Relaxed structures: Mg3CdO4

In Mg3CdO4, one Mg atom in 12 (site 1 of 2) was replaced by Ga or Sb. All runs used one cell of 32 atoms, in which the atoms and the lattice relaxed.

Mg3CdO4 (Pmn21), relaxed in HSE06:
{"group": "Pmn2_1", "cell": {"a": 6.7, "b": 5.796, "c": 5.276}, "sites": [["Cd", "2a", 0, 0.8356, 0.5056], ["Mg", "2a", 0, 0.1749, 0.0002], ["Mg", "4b", 0.2488, 0.6641, 0.0007], ["O", "2a", 0, 0.1969, 0.6259], ["O", "2a", 0, 0.8402, 0.0818], ["O", "4b", 0.2317, 0.3453, 0.1272]]}

Ga substituting for Mg (site 1 of 2) in Mg3CdO4 (Pmn21), 1 in 12, relaxed in r2SCAN:
32
Lattice="0 -5.7709 5.3003 0 5.7808 5.3111 -6.7252 -0.005 -5.3057" pbc="T T T"
O -5.193 -2.017 -0.702
O -3.372 1.172 -0.677
Mg -5.036 -3.848 0.007
Cd -3.401 -0.937 -0.019
Mg -5.058 1.931 0.005
O 0 -1.167 1.885
O -4.916 -3.77 1.975
O -4.909 2 1.964
O -1.809 2.006 1.98
O -3.367 -0.924 2.241
O -3.358 4.852 2.246
Mg -5.043 -1.924 2.637
Mg -1.708 -1.946 2.644
Cd 0 0.97 2.65
Mg -5.017 3.83 2.649
Mg -1.682 3.852 2.642
Mg -3.364 -4.759 2.651
Mg -3.361 1.017 2.657
O -1.533 -2.012 4.604
O -5.244 -1.945 4.647
O -3.353 1.177 4.628
O -1.481 3.831 4.652
O 0 -4.95 4.914
O 0 0.928 4.891
Mg -1.689 -3.843 5.313
Mg 0 -1.014 5.31
Cd -3.324 -0.932 5.287
Mg -1.667 1.936 5.311
Ga 0 4.76 5.32
O 0 -1.146 7.278
O -1.816 2.005 7.269
Cd 0 0.962 7.902

Ga substituting for Mg (site 1 of 2) in Mg3CdO4 (Pmn21), 1 in 12, relaxed in PBEsol:
32
Lattice="0 -5.7744 5.3041 0 5.7837 5.3141 -6.7275 -0.0046 -5.3091" pbc="T T T"
O -5.189 -2.015 -0.699
O -3.374 1.159 -0.674
Mg -5.038 -3.854 0.008
Cd -3.405 -0.94 -0.016
Mg -5.06 1.93 0.006
O 0 -1.153 1.89
O -4.923 -3.776 1.981
O -4.918 1.996 1.971
O -1.804 2.004 1.986
O -3.368 -0.93 2.226
O -3.359 4.849 2.231
Mg -5.045 -1.921 2.639
Mg -1.707 -1.943 2.644
Mg -5.02 3.836 2.649
Mg -1.682 3.858 2.644
Mg -3.365 -4.77 2.653
Mg -3.363 1.009 2.658
Cd 0 0.975 2.653
O -1.538 -2.011 4.611
O -3.354 1.164 4.635
O -5.238 -1.941 4.655
O -1.489 3.838 4.66
O 0 -4.947 4.902
O 0 0.932 4.878
Mg -1.69 -3.849 5.317
Mg 0 -1.006 5.313
Cd -3.323 -0.935 5.293
Mg -1.667 1.935 5.315
Ga 0 4.77 5.322
O 0 -1.134 7.287
O -1.809 2.001 7.28
Cd 0 0.964 7.91

Sb substituting for Mg (site 1 of 2) in Mg3CdO4 (Pmn21), 1 in 12, relaxed in r2SCAN:
32
Lattice="0 -6.0006 5.33 0 5.9356 5.26 -6.7033 0.0325 -5.295" pbc="T T T"
O -3.342 1.192 -0.694
O -5.225 3.727 -0.718
O -5.07 -1.967 -0.613
Mg -4.979 -3.846 0.007
Cd -3.267 -0.909 -0.014
Mg -5.032 1.89 0.008
O -4.907 -3.943 1.992
O 0 -1.325 2.013
O -4.865 2.05 1.954
O -1.796 2.025 1.957
O -3.34 4.984 2.225
O -3.364 -0.984 2.26
Mg -5.014 -2.067 2.595
Mg -3.345 0.996 2.632
Cd 0 0.979 2.644
Mg -1.689 3.901 2.56
Mg -3.359 -4.972 2.667
Mg -1.751 -2.084 2.716
Mg -4.953 3.884 2.681
O -3.361 1.16 4.601
O -1.479 3.695 4.577
O 0 -4.519 4.724
O -1.633 -2 4.682
O 0 0.846 4.885
Sb 0 4.972 5.234
Mg -1.724 -3.879 5.302
Mg 0 -1.101 5.321
Cd -3.437 -0.941 5.281
Mg -1.671 1.857 5.303
O -1.838 2.017 7.249
O 0 -1.232 7.316
Cd 0 0.941 7.869

Sb substituting for Mg (site 1 of 2) in Mg3CdO4 (Pmn21), 1 in 12, relaxed in PBEsol:
32
Lattice="0 -5.9731 5.3565 0 5.9078 5.2855 -6.7173 0.0326 -5.321" pbc="T T T"
O -3.344 1.17 -0.697
O -5.194 3.753 -0.724
O -5.098 -1.977 -0.616
Mg -4.998 -3.852 0.01
Cd -3.309 -0.916 0
Mg -5.031 1.898 0.006
O -4.928 -3.932 2.001
O -4.872 2.041 1.962
O -1.789 2.008 1.965
O 0 -1.294 2.058
O -3.353 4.956 2.215
O -3.364 -0.985 2.251
Mg -5.023 -2.049 2.606
Mg -3.348 0.985 2.645
Mg -1.694 3.892 2.571
Mg -3.369 -4.956 2.681
Mg -1.75 -2.066 2.732
Cd 0 0.975 2.683
Mg -4.967 3.874 2.697
O -3.373 1.137 4.624
O -1.523 3.72 4.597
O 0 -4.595 4.731
O -1.619 -2.009 4.705
O 0 0.87 4.914
Mg -1.719 -3.885 5.331
Mg 0 -1.08 5.349
Cd -3.408 -0.948 5.321
Mg -1.686 1.866 5.327
Sb 0 4.974 5.269
O -1.845 2.009 7.283
O 0 -1.219 7.35
Cd 0 0.951 7.865

Sb substituting for Mg (site 1 of 2) in Mg3CdO4 (Pmn21), 1 in 12, relaxed in HSE06:
32
Lattice="0 -6.0047 5.3369 0 5.9325 5.2585 -6.7084 0.0361 -5.2977" pbc="T T T"
O -3.345 1.189 -0.693
O -5.233 3.733 -0.71
O -5.07 -1.962 -0.615
Mg -4.985 -3.845 0.01
Cd -3.279 -0.906 -0.009
Mg -5.036 1.888 0.006
O -4.914 -3.946 2.001
O 0 -1.331 1.997
O -4.872 2.041 1.952
O -1.794 2.022 1.962
O -3.344 4.98 2.215
O -3.365 -0.989 2.254
Mg -5.019 -2.067 2.602
Mg -3.347 0.995 2.634
Cd 0 0.986 2.641
Mg -1.69 3.901 2.562
Mg -3.361 -4.974 2.673
Mg -1.753 -2.091 2.716
Mg -4.956 3.877 2.677
O -3.364 1.152 4.605
O -1.476 3.696 4.588
O 0 -4.503 4.724
O -1.638 -1.998 4.683
O 0 0.841 4.869
Sb 0 4.952 5.235
Mg -1.723 -3.882 5.307
Mg 0 -1.106 5.325
Cd -3.429 -0.942 5.288
Mg -1.672 1.852 5.304
O -1.837 2.005 7.25
O 0 -1.232 7.324
Cd 0 0.942 7.885
